TiNb2Se6 (R-3)

This crystal was modelled from TiSn2Se6 (R-3; itself made from SnSe2 by substitution) by replacing Sn by Nb.

How was it computed?
VASP relaxed the cell in rev-vdW-DF2, with PBE PAW potentials (Ti_sv, Se, Nb_sv), a 450 eV cutoff, Gaussian smearing of 0.1 eV.

Computing times, on virtual CPUs of a shared server
Method | k-points | One run
rev-vdW-DF2 (VASP) | 6×6×6 | 4.6 min on 16 CPUs
HSE06 (VASP) | 3×3×3 | 6.9 min on 6 CPUs
One run is the wall time to compute the 9-atom cell from scratch, at fixed geometry with those k-points, plus any analysis of its bands, orbitals and charges, which differs between methods.

The density of states is a broadened average over interpolated bands, and can be 20% or more from the value at the Fermi level itself.

Where are the atoms?
Trigonal, R-3 (No. 148, hexagonal axes), with a = 6.019 Å, c = 18.503 Å
Ti 3a (0, 0, 0)
Se 18f (0.3387, 0.0051, 0.2448)
Nb 6c (0, 0, 0.3332)

What is known of its stability?
At 0 K, local-orbital LDA in the program SIESTA finds no imaginary vibration at the zone centre.

What does the calculation predict?
Property | rev-vdW-DF2
Formation energy (eV/atom) | −0.945
Volume per atom (Å³) | 21.50
Density of states at E_F (states/eV per atom) | 0.56

It has no band gap in rev-vdW-DF2, and the states at the Fermi level are mainly Nb d, Se p and Ti d.